Relaxed structures: Lu2Pd2In

Films of Lu2Pd2In with (100) faces were cut to different thicknesses. Each has the bulk's composition, and bare surfaces. Indices refer to the conventional cell of the ordered crystal (P4/mbm). The in-plane lattice was held at the bulk's, and all atoms relaxed.

Lu2Pd2In (P4/mbm), relaxed in r2SCAN (VASP):
{"group": "P4/mbm", "cell": {"a": 7.622, "c": 3.598}, "sites": [["In", "2a", 0, 0, 0], ["Lu", "4h", 0.1714, 0.6714, 0.5], ["Pd", "4g", 0.1289, 0.3711, 0]]}

The (100) surface of Lu2Pd2In (P4/mbm), 3.8 Å film, relaxed in r2SCAN (VASP):
5
Lattice="7.6208 0 0 0 3.5994 0 0 0 15.6035" pbc="T T F"
Lu 6.473 1.8 6.633
Pd 1.155 0 6.941
In 3.81 0 7.802
Pd 6.465 0 8.662
Lu 1.148 1.8 8.971

The (100) surface of Lu2Pd2In (P4/mbm), 7.6 Å film, relaxed in r2SCAN (VASP):
10
Lattice="7.6208 0 0 0 3.5994 0 0 0 19.4024" pbc="T T F"
Lu 6.399 1.8 6.684
Pd 1.017 0 6.816
In 3.773 0 7.823
Pd 6.573 0 8.751
Lu 1.29 1.8 9.023
Lu 5.1 1.8 10.38
Pd 2.763 0 10.651
In 7.584 0 11.579
Pd 4.827 0 12.586
Lu 2.588 1.8 12.718

The (100) surface of Lu2Pd2In (P4/mbm), 7.6 Å film, relaxed in PBEsol (GPAW):
10
Lattice="7.5429 0 0 0 3.5737 0 0 0 19.4024" pbc="T T F"
Lu 6.369 1.787 6.669
Pd 1.037 0 6.863
In 3.715 0 7.851
Pd 6.486 0 8.725
Lu 1.25 1.787 9.059
Lu 5.021 1.787 10.343
Pd 2.714 0 10.678
In 7.487 0 11.551
Pd 4.808 0 12.539
Lu 2.598 1.787 12.733

The (100) surface of Lu2Pd2In (P4/mbm), 11.4 Å film, relaxed in r2SCAN (VASP):
15
Lattice="7.6208 0 0 0 3.5994 0 0 0 23.2014" pbc="T T F"
Lu 6.468 1.8 6.675
Pd 1.081 0 6.842
In 3.827 0 7.775
Pd 6.626 0 8.742
Lu 1.306 1.8 9.081
Lu 5.149 1.8 10.355
Pd 2.856 0 10.572
In 0 0 11.601
Pd 4.765 0 12.629
Lu 2.472 1.8 12.847
Lu 6.315 1.8 14.121
Pd 0.995 0 14.46
In 3.794 0 15.426
Pd 6.54 0 16.359
Lu 1.153 1.8 16.527

The (100) surface of Lu2Pd2In (P4/mbm), 11.4 Å film, relaxed in PBEsol (GPAW):
15
Lattice="7.5429 0 0 0 3.5737 0 0 0 23.2014" pbc="T T F"
Lu 6.436 1.787 6.676
Pd 1.1 0 6.892
In 3.782 0 7.826
Pd 6.542 0 8.733
Lu 1.274 1.787 9.114
Lu 5.096 1.787 10.365
Pd 2.822 0 10.59
In 0 0 11.601
Pd 4.721 0 12.611
Lu 2.447 1.787 12.836
Lu 6.269 1.787 14.087
Pd 1 0 14.468
In 3.761 0 15.375
Pd 6.443 0 16.309
Lu 1.107 1.787 16.526
